Relaxed structures: Pt8Sn

In Pt8Sn, every Pt atom was replaced by Co, Ni or Au. Each began in the structure of Pt8Sn, and the atoms and the lattice relaxed within its symmetry.

Pt8Sn (I4/mmm), relaxed in SOGGA (VASP):
{"group": "I4/mmm", "cell": {"a": 8.338, "c": 3.95}, "sites": [["Pt", "8h", 0.1668, 0.1668, 0.5], ["Pt", "8i", 0, 0.3338, 0], ["Sn", "2a", 0, 0, 0]]}

Pt8Sn (I4/mmm), relaxed in r2SCAN+rVV10 (our DFT code):
{"group": "I4/mmm", "cell": {"a": 8.381, "c": 3.974}, "sites": [["Pt", "8h", 0.1663, 0.1663, 0.5], ["Pt", "8i", 0, 0.3335, 0], ["Sn", "2a", 0, 0, 0]]}

Pt8Sn (I4/mmm), relaxed in HSE06 (our DFT code):
{"group": "I4/mmm", "cell": {"a": 8.369, "c": 3.994}, "sites": [["Pt", "8h", 0.1659, 0.1659, 0.5], ["Pt", "8i", 0, 0.3333, 0], ["Sn", "2a", 0, 0, 0]]}

Pt8Sn (I4/mmm), relaxed in HSE03 (our DFT code):
{"group": "I4/mmm", "cell": {"a": 8.379, "c": 3.995}, "sites": [["Pt", "8h", 0.166, 0.166, 0.5], ["Pt", "8i", 0, 0.3333, 0], ["Sn", "2a", 0, 0, 0]]}

Co8Sn (I4/mmm), spin-polarized, relaxed in SOGGA (VASP):
{"group": "I4/mmm", "cell": {"a": 7.529, "c": 3.549}, "sites": [["Co", "8h", 0.1788, 0.1788, 0.5], ["Co", "8i", 0, 0.3455, 0], ["Sn", "2a", 0, 0, 0]]}

Co8Sn (I4/mmm), spin-polarized, relaxed in r2SCAN+rVV10 (our DFT code):
{"group": "I4/mmm", "cell": {"a": 7.639, "c": 3.612}, "sites": [["Co", "8h", 0.1787, 0.1787, 0.5], ["Co", "8i", 0, 0.3448, 0], ["Sn", "2a", 0, 0, 0]]}

Co8Sn (I4/mmm), spin-polarized, relaxed in HSE03 (our DFT code):
{"group": "I4/mmm", "cell": {"a": 7.764, "c": 3.716}, "sites": [["Co", "8h", 0.1729, 0.1729, 0.5], ["Co", "8i", 0, 0.3408, 0], ["Sn", "2a", 0, 0, 0]]}

Ni8Sn (I4/mmm), spin-polarized, relaxed in PBEsol (our DFT code):
{"group": "I4/mmm", "cell": {"a": 7.538, "c": 3.571}, "sites": [["Ni", "8h", 0.1738, 0.1738, 0.5], ["Ni", "8i", 0, 0.3409, 0], ["Sn", "2a", 0, 0, 0]]}

Ni8Sn (I4/mmm), spin-polarized, relaxed in SOGGA (VASP):
{"group": "I4/mmm", "cell": {"a": 7.514, "c": 3.561}, "sites": [["Ni", "8h", 0.1738, 0.1738, 0.5], ["Ni", "8i", 0, 0.3409, 0], ["Sn", "2a", 0, 0, 0]]}

Ni8Sn (I4/mmm), spin-polarized, relaxed in r2SCAN+rVV10 (our DFT code):
{"group": "I4/mmm", "cell": {"a": 7.544, "c": 3.579}, "sites": [["Ni", "8h", 0.1736, 0.1736, 0.5], ["Ni", "8i", 0, 0.3409, 0], ["Sn", "2a", 0, 0, 0]]}

Ni8Sn (I4/mmm), spin-polarized, relaxed in HSE03 (our DFT code) (doubtful):
{"group": "I4/mmm", "cell": {"a": 7.501, "c": 3.855}, "sites": [["Ni", "8h", 0.1762, 0.1762, 0.5], ["Ni", "8i", 0, 0.3411, 0], ["Sn", "2a", 0, 0, 0]]}

Au8Sn (I4/mmm), relaxed in r2SCAN (our DFT code):
{"group": "I4/mmm", "cell": {"a": 8.811, "c": 4.199}, "sites": [["Au", "8h", 0.1681, 0.1681, 0.5], ["Au", "8i", 0, 0.3348, 0], ["Sn", "2a", 0, 0, 0]]}

Au8Sn (I4/mmm), relaxed in PBEsol (our DFT code):
{"group": "I4/mmm", "cell": {"a": 8.737, "c": 4.149}, "sites": [["Au", "8h", 0.1683, 0.1683, 0.5], ["Au", "8i", 0, 0.3348, 0], ["Sn", "2a", 0, 0, 0]]}

Au8Sn (I4/mmm), relaxed in SOGGA (VASP):
{"group": "I4/mmm", "cell": {"a": 8.687, "c": 4.127}, "sites": [["Au", "8h", 0.1681, 0.1681, 0.5], ["Au", "8i", 0, 0.3347, 0], ["Sn", "2a", 0, 0, 0]]}

Au8Sn (I4/mmm), relaxed in r2SCAN+rVV10 (our DFT code):
{"group": "I4/mmm", "cell": {"a": 8.76, "c": 4.172}, "sites": [["Au", "8h", 0.168, 0.168, 0.5], ["Au", "8i", 0, 0.3347, 0], ["Sn", "2a", 0, 0, 0]]}

Au8Sn (I4/mmm), relaxed in HSE06 (our DFT code):
{"group": "I4/mmm", "cell": {"a": 8.81, "c": 4.202}, "sites": [["Au", "8h", 0.1679, 0.1679, 0.5], ["Au", "8i", 0, 0.3347, 0], ["Sn", "2a", 0, 0, 0]]}

Au8Sn (I4/mmm), relaxed in HSE03 (our DFT code):
{"group": "I4/mmm", "cell": {"a": 8.818, "c": 4.207}, "sites": [["Au", "8h", 0.168, 0.168, 0.5], ["Au", "8i", 0, 0.3347, 0], ["Sn", "2a", 0, 0, 0]]}

Au8Sn (I4/mmm), held on the lattice of Pt8Sn, relaxed in r2SCAN (our DFT code):
{"group": "I4/mmm", "cell": {"a": 8.412, "c": 3.991}, "sites": [["Au", "8h", 0.167, 0.167, 0.5], ["Au", "8i", 0, 0.3337, 0], ["Sn", "2a", 0, 0, 0]]}

Au8Sn (I4/mmm), held on the lattice of Pt8Sn, relaxed in PBEsol (our DFT code):
{"group": "I4/mmm", "cell": {"a": 8.372, "c": 3.967}, "sites": [["Au", "8h", 0.1671, 0.1671, 0.5], ["Au", "8i", 0, 0.3337, 0], ["Sn", "2a", 0, 0, 0]]}

Au8Sn (I4/mmm), held on the lattice of Pt8Sn, relaxed in SOGGA (VASP):
{"group": "I4/mmm", "cell": {"a": 8.339, "c": 3.95}, "sites": [["Au", "8h", 0.1671, 0.1671, 0.5], ["Au", "8i", 0, 0.3337, 0], ["Sn", "2a", 0, 0, 0]]}

Au8Sn (I4/mmm), held on the lattice of Pt8Sn, relaxed in r2SCAN+rVV10 (our DFT code):
{"group": "I4/mmm", "cell": {"a": 8.381, "c": 3.975}, "sites": [["Au", "8h", 0.1669, 0.1669, 0.5], ["Au", "8i", 0, 0.3336, 0], ["Sn", "2a", 0, 0, 0]]}

Au8Sn (I4/mmm), held on the lattice of Pt8Sn, relaxed in HSE03 (our DFT code):
{"group": "I4/mmm", "cell": {"a": 8.381, "c": 3.994}, "sites": [["Au", "8h", 0.1669, 0.1669, 0.5], ["Au", "8i", 0, 0.3335, 0], ["Sn", "2a", 0, 0, 0]]}
